Relaxed structures: Cu2NiSn

Shear strain was applied to Cu2NiSn between [001] and [010]. The strain is the decrease of the right angle between them, in hundredths of a radian. Indices refer to the conventional cell of the ordered crystal (Pm). Only the atoms relaxed in the strained cells.

Cu2NiSn (Pm), relaxed in LDA (GPAW):
{"group": "Pm", "cell": {"a": 4.608, "b": 4.224, "c": 5.265, "beta": 90.47}, "sites": [["Cu", "1a", 0.8405, 0, 0.7476], ["Cu", "1a", 0.8473, 0, 0.2556], ["Cu", "1b", 0.1523, 0.5, 0.744], ["Cu", "1b", 0.6925, 0.5, 0.9962], ["Ni", "1a", 0.3237, 0, 0.5081], ["Ni", "1b", 0.1598, 0.5, 0.249], ["Sn", "1a", 0.3333, 0, 0.0087], ["Sn", "1b", 0.6505, 0.5, 0.4907]]}

Cu2NiSn (Pm), +1.5% shear strain between [001] and [010], relaxed in LDA (GPAW):
8
Lattice="-0.0403 -0.0003 -4.6079 -0.0317 -4.2237 0 -5.2649 -0.0395 0.0026" pbc="T T T"
Cu -3.985 -4.249 -3.903
Cu -1.363 -0.014 -3.873
Cu -0.064 -2.112 -3.19
Sn -2.724 -2.133 -2.996
Sn -5.264 -4.262 -1.533
Ni -2.603 -0.021 -1.491
Ni -3.976 -2.143 -0.734
Cu -1.37 -2.121 -0.7

Cu2NiSn (Pm), +3% shear strain between [001] and [010], relaxed in LDA (GPAW):
8
Lattice="-0.0403 -0.0006 -4.6079 -0.0634 -4.2237 0 -5.2649 -0.0789 0.0026" pbc="T T T"
Cu -4.016 -4.274 -3.904
Cu -1.363 -0.027 -3.875
Cu -0.08 -2.112 -3.188
Sn -2.74 -2.154 -2.995
Sn -5.296 -4.3 -1.535
Ni -2.602 -0.041 -1.493
Ni -3.992 -2.174 -0.732
Cu -1.385 -2.13 -0.699

Cu2NiSn (Pm), +4.5% shear strain between [001] and [010], relaxed in LDA (GPAW):
8
Lattice="-0.0403 -0.001 -4.6079 -0.0951 -4.2237 0 -5.2649 -0.1184 0.0026" pbc="T T T"
Cu -4.047 -4.299 -3.906
Cu -1.364 -0.041 -3.878
Cu -0.097 -2.112 -3.185
Sn -2.757 -2.175 -2.993
Sn -5.327 -4.339 -1.537
Ni -2.602 -0.062 -1.496
Ni -4.007 -2.205 -0.73
Cu -1.401 -2.139 -0.696
